Relaxed structures: MnRh2O4

One point defect at a time was put into MnRh2O4: O vacancy; Mn vacancy; Rh vacancy. The perfect cell has 28 atoms. Its lattice was held, and the atoms relaxed.

MnRh2O4 (Fd-3m), spin-polarized, relaxed in PBEsol (VASP):
{"group": "Fd-3m", "origin": 2, "cell": {"a": 8.54}, "sites": [["Mn", "8b", 0.125, 0.125, 0.625], ["O", "32e", 0.0112, 0.0112, 0.2388], ["Rh", "16c", 0, 0, 0]]}

A neutral O vacancy in MnRh2O4 (Fd-3m), 28-atom cell, spin-polarized, relaxed in PBEsol (VASP):
27
Lattice="0 -4.2702 -4.2702 0 -4.2702 4.2702 -8.5404 0 0" pbc="T T T"
O -5.213 -3.319 -3.313
Rh -3.215 -3.302 -3.219
O -1.162 -3.118 -3.104
O -5.423 -5.424 -1.162
O -1.162 -1.166 -1.152
Rh -7.472 -5.335 -1.076
Rh -1.079 -3.206 -1.064
O -3.118 -3.122 -1.148
O -1.001 -5.251 -0.991
O -7.574 -3.293 -0.977
Rh -3.215 -1.051 -0.969
O -5.213 -0.957 -0.952
Mn -4.227 -4.295 0.025
Mn -0.001 -0.013 0.013
O -7.581 -5.237 0.967
O -1.001 -3.279 0.98
Rh -5.232 -1.049 1.049
Rh -1.084 -5.346 1.076
Rh -7.472 -3.195 1.065
O -3.1 -5.475 1.204
O -5.423 -3.108 1.154
O -7.353 -1.166 1.166
Mn -2.269 -1.983 1.983
Mn -6.404 -6.405 2.134
O -7.372 -3.105 3.105
Rh -5.332 -3.194 3.194
O -3.3 -3.309 3.309

A neutral Mn vacancy in MnRh2O4 (Fd-3m), 28-atom cell, spin-polarized, relaxed in PBEsol (VASP):
{"group": "P-4m2", "cell": {"a": 6.039, "c": 8.54}, "sites": [["Mn", "1c", 0.5, 0.5, 0.5], ["Mn", "2g", 0, 0.5, 0.2453], ["O", "4j", 0, 0.2262, 0.3806], ["O", "4j", 0, 0.2914, 0.8508], ["O", "4k", 0.228, 0.5, 0.6286], ["O", "4k", 0.2679, 0.5, 0.109], ["Rh", "4j", 0, 0.2504, 0.6229], ["Rh", "4k", 0.2509, 0.5, 0.8712]]}

A neutral Rh vacancy in MnRh2O4 (Fd-3m), 28-atom cell, spin-polarized, relaxed in PBEsol (VASP):
27
Lattice="0 -4.2702 -4.2702 0 -4.2702 4.2702 -8.5404 0 0" pbc="T T T"
Rh -3.22 -3.221 -3.2
O -1.151 -3.108 -3.108
O -1.151 -1.162 -1.162
Rh -7.455 -5.335 -1.085
Rh -1.068 -3.203 -1.067
O -3.129 -3.129 -1.141
O -5.485 -5.464 -0.992
O -0.984 -5.245 -0.971
O -7.548 -3.277 -0.993
Rh -3.22 -1.071 -1.05
Mn -4.391 -4.289 0.018
Mn -8.503 -0.036 0.036
O -5.19 -7.394 0.938
O -3.078 -0.916 0.916
O -7.552 -5.25 0.979
O -0.984 -3.299 0.974
Rh -1.067 -5.339 1.068
Rh -7.455 -3.185 1.065
O -3.122 -5.426 1.156
O -5.485 -3.278 1.194
O -7.601 -1.219 1.219
Mn -6.285 -6.389 2.119
Mn -2.172 -2.098 2.098
O -5.19 -5.208 3.124
O -7.387 -3.117 3.117
Rh -5.337 -3.202 3.202
O -3.287 -3.288 3.288
